Crystal record: Sn2Si6C7Ge (R3m)

The starting structure is that of SiC (R3m), with 1/8 of the C replaced by Ge and 1/4 of the Si replaced by Sn in one ordered arrangement.

r2SCAN: meta-GGA DFT (VASP), gave the structure
PET-OMAD-S: machine-learned potential, relaxed for itself

Computing times, on virtual CPUs of a shared Intel Xeon server
Method | k-points | One run
r2SCAN (VASP) | 12×12×12 | 4.9 min on 16 CPUs
TASK (VASP) | 12×12×12 | 7 min on 16 CPUs
PET-OMAD-S | n/a | under 1 s on 1 CPU
One run is the wall time to compute the 16-atom cell from scratch, at fixed geometry with those k-points, plus any analysis of its bands, orbitals and charges, which differs between methods.

The formation energy's elemental references include diamond-cubic C. The density of states is a broadened average over interpolated bands, and can be 20% or more from the value at the Fermi level itself.

The crystal is trigonal (R3m). Its primitive cell in POSCAR format:
Sn2Si6C7Ge
1.0
1.636 2.8336 0
-1.636 2.8336 0
0 -1.8891 22.0553
C Si Ge Sn
7 6 1 2
Direct
0.973 0.973 0.919
0.4734 0.4734 0.4203
0.0945 0.0945 0.2835
0.7146 0.7146 0.1438
0.8438 0.8438 0.5313
0.3441 0.3441 0.0322
0.548 0.548 0.6441
0.8723 0.8723 0.617
0.3728 0.3728 0.1184
0.5764 0.5764 0.7293
0.0021 0.0021 0.0062
0.5013 0.5013 0.5038
0.2979 0.2979 0.8938
0.2619 0.2619 0.7858
0.748 0.748 0.2439
0.1269 0.1269 0.3806

At 0 K, PET-OMAD-S finds no imaginary vibration in a supercell of 64 atoms. In r2SCAN it is unstable against its elements.

Property | Method and value
Formation energy (eV/atom) | r2SCAN gives 0.230, PET-OMAD-S gives 0.246
Volume per atom (Å³) | r2SCAN gives 12.78, PET-OMAD-S gives 12.74
Bulk modulus (GPa) | PET-OMAD-S gives 162
Density of states within 0.4 eV of E_F (states/eV per atom) | r2SCAN gives 0.09

It has no band gap in r2SCAN.